Computed properties of CdGeBi2 (R3m)

The starting structure is that of GaAs (F-43m), with Ga replaced by equal parts of Cd and Ge and As replaced by Bi in one ordered arrangement.

Method
The geometry is from PBEsol (VASP, 500 eV cutoff) under symmetry constraints. Values from the machine-learned potential PET-OMat-S follow a separate relaxation.

Computing times, on virtual CPUs of a shared server
Method | k-points | One run
PBEsol (VASP) | 9×9×9 | 1.9 min on 1 CPU
SCAN (VASP) | 9×9×9 | 4.2 min on 1 CPU
PET-OMat-S | n/a | under 1 s on 1 CPU
One run is the wall time to compute the 4-atom cell from scratch, at fixed geometry with those k-points, plus any analysis of its bands, orbitals and charges, which differs between methods.

A machine-learned potential finds that this structure, once disturbed, distorts and gains at least 22 meV per atom. The density of states is a broadened average over interpolated bands, and can be 20% or more from the value at the Fermi level itself. The Fermi velocity is from interpolated bands, which at times puts it 10 to 20% too low.

Structure
The crystal is trigonal (R3m). Its primitive cell in POSCAR format:
CdGeBi2
1.0
-4.6177 0 0
2.3089 -3.9991 0
2.3089 1.333 7.5014
Ge Cd Bi
1 1 2
Direct
0.9912 0.9956 0.9868
0.0085 0.5043 0.5128
0.7503 0.8752 0.6255
0.7499 0.375 0.1249

Stability
At 0 K, PET-OMat-S finds almost no stiffness against one strain. In PBEsol it is unstable against its elements.

Properties
Property | Method and value
Formation energy (eV/atom) | PBEsol gives 0.241, PET-OMat-S gives 0.206
Volume per atom (Å³) | PBEsol gives 34.63, PET-OMat-S gives 36.84
Density of states at E_F (states/eV per atom) | PBEsol gives 0.35
Mean Fermi velocity (10⁵ m/s) | PBEsol gives 4.8

It has no band gap in PBEsol, and the states at the Fermi level are mainly Bi p.